Computed properties of TiAlO3 (R3c)

This crystal was derived from In2O3 (R-3c) by replacing In by Al, then replacing 50% of the Al by Ti in an ordered pattern.

Method
Structure relaxed by PBEsol in a DFT program. Relaxed separately: the machine-learned potential MACE-MPA-0.

Computing times, on virtual CPUs of a shared Intel Xeon (Granite Rapids) server
Method | k-points | One run
PBEsol | 8×8×8 | 87 s on 2 CPUs
MACE-MPA-0 | n/a | under 1 s on 1 CPU
One run is the wall time to compute the 10-atom cell from scratch, at fixed geometry with those k-points, plus any analysis of its bands, orbitals and charges, which differs between methods.

The density of states is a broadened average over interpolated bands, and can be 20% or more from the value at the Fermi level itself. PBEsol often misses the gap of magnetic compounds like this one. The spins were started parallel, and another order may lie lower.

Structure
data_TiAlO3
_symmetry_space_group_name_H-M 'R3c'
_symmetry_Int_Tables_number 161
_cell_length_a 4.959
_cell_length_b 4.959
_cell_length_c 13.331
_cell_angle_alpha 90
_cell_angle_beta 90
_cell_angle_gamma 120
loop_
_atom_site_label
_atom_site_fract_x
_atom_site_fract_y
_atom_site_fract_z
O1 0.3806 0.0179 0.0852
Al1 0 0 0.3505
Ti1 0 0 0.144

Properties
Property | PBEsol | MACE-MPA-0
Formation energy (eV/atom) | −2.912 | −2.983
Spin moment per atom (μB) | 0.20 | n/a
Volume per atom (Å³) | 9.46 | 9.62
Bulk modulus (GPa) | n/a | 197
Density of states within 0.4 eV of E_F (states/eV per atom) | 0.50 | n/a

It has no band gap in PBEsol, and the states at the Fermi level are mainly Ti d.

Stability
At 0 K, MACE-MPA-0 finds no imaginary vibration in a supercell of 80 atoms. Its PBEsol energy of mixing from Al2O3 and Ti2O3 in the R-3c structure is +142 meV/atom.